Relaxed structures: ZnHgI4

Biaxial strain was applied to ZnHgI4 in the (001) plane. Positive strain is tensile. The atoms and the rest of the lattice relaxed, so that the only stress is the imposed one.

ZnHgI4 (P-4m2), -2.4% biaxial strain in the (001) plane, relaxed in PBE+D3(BJ) (VASP):
{"group": "P-4m2", "cell": {"a": 4.156, "c": 12.857}, "sites": [["Hg", "1d", 0, 0, 0.5], ["I", "2g", 0, 0.5, 0.1259], ["I", "2g", 0, 0.5, 0.6482], ["Zn", "1b", 0.5, 0.5, 0]]}

ZnHgI4 (P-4m2), -1.2% biaxial strain in the (001) plane, relaxed in PBE+D3(BJ) (VASP):
{"group": "P-4m2", "cell": {"a": 4.207, "c": 12.688}, "sites": [["Hg", "1d", 0, 0, 0.5], ["I", "2g", 0, 0.5, 0.1259], ["I", "2g", 0, 0.5, 0.6483], ["Zn", "1b", 0.5, 0.5, 0]]}

ZnHgI4 (P-4m2), +1.2% biaxial strain in the (001) plane, relaxed in PBE+D3(BJ) (VASP):
{"group": "P-4m2", "cell": {"a": 4.309, "c": 12.317}, "sites": [["Hg", "1d", 0, 0, 0.5], ["I", "2g", 0, 0.5, 0.1262], ["I", "2g", 0, 0.5, 0.6488], ["Zn", "1b", 0.5, 0.5, 0]]}

ZnHgI4 (P-4m2), +2.4% biaxial strain in the (001) plane, relaxed in PBE+D3(BJ) (VASP):
{"group": "P-4m2", "cell": {"a": 4.36, "c": 12.118}, "sites": [["Hg", "1d", 0, 0, 0.5], ["I", "2g", 0, 0.5, 0.1264], ["I", "2g", 0, 0.5, 0.6492], ["Zn", "1b", 0.5, 0.5, 0]]}

ZnHgI4 (P-4m2), +2.4% biaxial strain in the (001) plane, other dimensions held, relaxed in PBE+D3(BJ) (VASP):
{"group": "P-4m2", "cell": {"a": 4.36, "c": 12.513}, "sites": [["Hg", "1d", 0, 0, 0.5], ["I", "2g", 0, 0.5, 0.1233], ["I", "2g", 0, 0.5, 0.6454], ["Zn", "1b", 0.5, 0.5, 0]]}
